Sn2Sc2SeTe4 (Cm)

Sn2Sc2SeTe4 was modelled from Ge2Sb2SeTe4 (Cm; itself made from Ge2Sb2Te5 by substitution) by replacing Ge by Sn, then replacing Sb by Sc.

Method
Quantum ESPRESSO relaxed the cell in PBEsol, with PseudoDojo 0.4.1 norm-conserving PBEsol pseudopotentials, cutoffs of 80 Ry for the orbitals and 320 Ry for the density, and Gaussian smearing of 0.02 eV. That geometry also served for the hybrid PBE0 (VASP).

Computing times, on virtual CPUs of a shared server
Method | k-points | One run
PBEsol (Quantum ESPRESSO) | 5×5×4 | 9 min on 8 CPUs
mBJ (VASP) | 5×5×4 | not given
PBE0 (VASP) | 3×3×2 | not given
One run is the wall time to compute the 9-atom cell from scratch, at fixed geometry with those k-points, plus any analysis of its bands, orbitals and charges, which differs between methods.

The PBE0 k-mesh misses a band edge, which was reached by a step of 0.29 eV along the PBEsol bands. Spin-orbit coupling is left out of the properties listed below, though the crystal holds Te.

Structure
data_Sn2Sc2SeTe4
_symmetry_space_group_name_H-M 'Cm'
_symmetry_Int_Tables_number 8
_cell_length_a 13.04
_cell_length_b 5.958
_cell_length_c 9.378
_cell_angle_alpha 90
_cell_angle_beta 133.32
_cell_angle_gamma 90
loop_
_atom_site_label
_atom_site_fract_x
_atom_site_fract_y
_atom_site_fract_z
Sn1 0.5092 0 0.0142
Sn2 0.2876 0 0.186
Se1 0.8271 0 0.2442
Sc1 0.0939 0 0.398
Sc2 0.9062 0 0.5896
Te1 0.3871 0 0.587
Te2 0.1907 0 0.7779
Te3 0.9837 0 0.9879
Te4 0.6145 0 0.4152

Properties
Property | Method and value
Band gap (eV) | PBEsol gives 0.41, PBE0 gives 1.60
Formation energy (eV/atom) | PBEsol gives −0.812
Volume per atom (Å³) | PBEsol gives 29.45
Harmonic-mean electron mass (m_e) | PBEsol gives 0.686

In PBEsol the gap is indirect; the valence edge is mainly Te p and Sn s; the conduction edge is mainly Sc d. Local-orbital PBE in the program SIESTA disagrees on the harmonic-mean electron mass, giving 0.930 m_e. PBE in the program VASP disagrees on the harmonic-mean electron mass, giving 0.911 m_e.

Stability
At 0 K, the machine-learned potential PET-MAD-S 1.6 finds it unstable against strain.